Relaxed structures: Nb3Au2

In Nb3Au2, every Au atom was replaced by Ni, Zn or Ag. Each began in the structure of Nb3Au2, and the atoms and the lattice relaxed within its symmetry.

Nb3Au2 (I4/mmm), relaxed in optB88-vdW (VASP):
{"group": "I4/mmm", "cell": {"a": 3.426, "c": 15.367}, "sites": [["Au", "4e", 0, 0, 0.1991], ["Nb", "2a", 0, 0, 0], ["Nb", "4e", 0, 0, 0.4004]]}

Nb3Au2 (I4/mmm), relaxed in r2SCAN-L (VASP):
{"group": "I4/mmm", "cell": {"a": 3.412, "c": 15.394}, "sites": [["Au", "4e", 0, 0, 0.1988], ["Nb", "2a", 0, 0, 0], ["Nb", "4e", 0, 0, 0.4007]]}

Nb3Ni2 (I4/mmm), relaxed in optB88-vdW (VASP):
{"group": "I4/mmm", "cell": {"a": 3.236, "c": 14.712}, "sites": [["Nb", "2a", 0, 0, 0], ["Nb", "4e", 0, 0, 0.3848], ["Ni", "4e", 0, 0, 0.2047]]}

Nb3Ni2 (I4/mmm), relaxed in r2SCAN+SOC (our DFT code):
{"group": "I4/mmm", "cell": {"a": 3.205, "c": 14.698}, "sites": [["Nb", "2a", 0, 0, 0], ["Nb", "4e", 0, 0, 0.3838], ["Ni", "4e", 0, 0, 0.2048]]}

Nb3Ni2 (I4/mmm), relaxed in HSE06 (our DFT code):
{"group": "I4/mmm", "cell": {"a": 3.179, "c": 14.831}, "sites": [["Nb", "2a", 0, 0, 0], ["Nb", "4e", 0, 0, 0.3825], ["Ni", "4e", 0, 0, 0.2045]]}

Nb3Zn2 (I4/mmm), relaxed in optB88-vdW (VASP):
{"group": "I4/mmm", "cell": {"a": 3.393, "c": 14.866}, "sites": [["Nb", "2a", 0, 0, 0], ["Nb", "4e", 0, 0, 0.4014], ["Zn", "4e", 0, 0, 0.2036]]}

Nb3Zn2 (I4/mmm), relaxed in HSE06 (our DFT code):
{"group": "I4/mmm", "cell": {"a": 3.339, "c": 15.203}, "sites": [["Nb", "2a", 0, 0, 0], ["Nb", "4e", 0, 0, 0.4056], ["Zn", "4e", 0, 0, 0.2038]]}

Nb3Ag2 (I4/mmm), relaxed in optB88-vdW (VASP):
{"group": "I4/mmm", "cell": {"a": 3.397, "c": 15.581}, "sites": [["Ag", "4e", 0, 0, 0.2026], ["Nb", "2a", 0, 0, 0], ["Nb", "4e", 0, 0, 0.4036]]}

Nb3Ag2 (I4/mmm), relaxed in r2SCAN-L (VASP):
{"group": "I4/mmm", "cell": {"a": 3.384, "c": 15.629}, "sites": [["Ag", "4e", 0, 0, 0.2024], ["Nb", "2a", 0, 0, 0], ["Nb", "4e", 0, 0, 0.4042]]}

Nb3Ag2 (I4/mmm), relaxed in r2SCAN+SOC (our DFT code):
{"group": "I4/mmm", "cell": {"a": 3.375, "c": 15.53}, "sites": [["Ag", "4e", 0, 0, 0.2026], ["Nb", "2a", 0, 0, 0], ["Nb", "4e", 0, 0, 0.4037]]}

Nb3Ag2 (I4/mmm), relaxed in HSE06 (our DFT code):
{"group": "I4/mmm", "cell": {"a": 3.369, "c": 15.543}, "sites": [["Ag", "4e", 0, 0, 0.2021], ["Nb", "2a", 0, 0, 0], ["Nb", "4e", 0, 0, 0.405]]}

Nb3Zn2 (I4/mmm), held on the lattice of Nb3Au2, relaxed in optB88-vdW (VASP):
{"group": "I4/mmm", "cell": {"a": 3.426, "c": 15.366}, "sites": [["Nb", "2a", 0, 0, 0], ["Nb", "4e", 0, 0, 0.4041], ["Zn", "4e", 0, 0, 0.2022]]}

Nb3Zn2 (I4/mmm), held on the lattice of Nb3Au2, relaxed in HSE06 (our DFT code):
{"group": "I4/mmm", "cell": {"a": 3.385, "c": 15.298}, "sites": [["Nb", "2a", 0, 0, 0], ["Nb", "4e", 0, 0, 0.4065], ["Zn", "4e", 0, 0, 0.2028]]}
